Relaxed structures: SeS

Films of SeS with (001) faces were cut to different thicknesses. Each has the bulk's composition, and bare surfaces. The in-plane lattice was held at the bulk's, and all atoms relaxed.

SeS (P4/mmm), relaxed in LDA (VASP):
{"group": "P4/mmm", "cell": {"a": 3.717, "c": 2.73}, "sites": [["S", "1d", 0.5, 0.5, 0.5], ["Se", "1b", 0, 0, 0.5]]}

The (001) surface of SeS (P4/mmm), 8.2 Å film, relaxed in LDA (VASP):
6
Lattice="3.7176 0 0 0 3.7176 0 0 0 18.4913" pbc="T T F"
Se 0 1.859 6.483
S 1.859 0 6.568
S 1.859 0 9.246
Se 0 1.859 9.246
S 1.859 0 11.923
Se 0 1.859 12.008

The (001) surface of SeS (P4/mmm), 11.0 Å film, relaxed in LDA (VASP):
8
Lattice="3.7176 0 0 0 3.7176 0 0 0 21.2369" pbc="T T F"
Se 0 1.859 6.598
S 1.859 0 6.782
Se 0 1.859 9.373
S 1.859 0 9.457
S 1.859 0 11.78
Se 0 1.859 11.864
S 1.859 0 14.455
Se 0 1.859 14.639

The (001) surface of SeS (P4/mmm), 13.7 Å film, relaxed in LDA (VASP):
10
Lattice="3.7176 0 0 0 3.7176 0 0 0 23.9826" pbc="T T F"
S 1.859 0 6.668
Se 0 1.859 6.732
Se 0 1.859 9.354
S 1.859 0 9.509
S 1.859 0 11.991
Se 0 1.859 11.991
S 1.859 0 14.474
Se 0 1.859 14.628
S 1.859 0 17.315
Se 0 1.859 17.25

The (001) surface of SeS (P4/mmm), 16.5 Å film, relaxed in LDA (VASP):
12
Lattice="3.7176 0 0 0 3.7176 0 0 0 26.7282" pbc="T T F"
S 1.859 0 6.459
Se 0 1.859 6.576
Se 0 1.859 9.32
S 1.859 0 9.448
Se 0 1.859 12.025
S 1.859 0 12.161
S 1.859 0 14.567
Se 0 1.859 14.703
S 1.859 0 17.28
Se 0 1.859 17.408
Se 0 1.859 20.152
S 1.859 0 20.269
